Crystal record: ZrMo3Se3Te5 (Pm)

The starting structure is that of MoTe2 (P2_1/m), with 1/4 of the Mo replaced by Zr and 3/8 of the Te replaced by Se in one ordered arrangement.

PBE+D3(BJ): plane-wave DFT (VASP), gave the structure

Computing times, on virtual CPUs of a shared server
Method | k-points | One run
PBE+D3(BJ) (VASP) | 5×9×3 | 4.1 min on 2 CPUs
r2SCAN+rVV10 (VASP) | 5×9×3 | 4.3 min on 8 CPUs
One run is the wall time to compute the 12-atom cell from scratch, at fixed geometry with those k-points, plus any analysis of its bands, orbitals and charges, which differs between methods.

The density of states is a broadened average over interpolated bands, and can be 20% or more from the value at the Fermi level itself.

The crystal is monoclinic (Pm). Its primitive cell in extended XYZ format, in Å:
12
Lattice="6.3878 0 -0.2005 0 3.3615 0 -1.0497 0 13.0043" pbc="T T T"
Se 1.801 1.681 11.581
Se 4.928 0 10.881
Se 3.058 1.681 4.541
Zr 1.278 1.681 6.467
Mo 4.309 1.681 12.64
Mo 0.309 0 12.904
Mo 3.728 0 6.32
Te 3.82 0 1.293
Te 0.716 1.681 1.894
Te 2.173 0 8.602
Te 5.253 1.681 7.923
Te 5.994 0 4.581

Property | PBE+D3(BJ)
Formation energy (eV/atom) | −0.442
Volume per atom (Å³) | 23.21
Density of states within 0.4 eV of E_F (states/eV per atom) | 0.47

It has no band gap in PBE+D3(BJ), and the states at the Fermi level are mainly Mo d and Te p.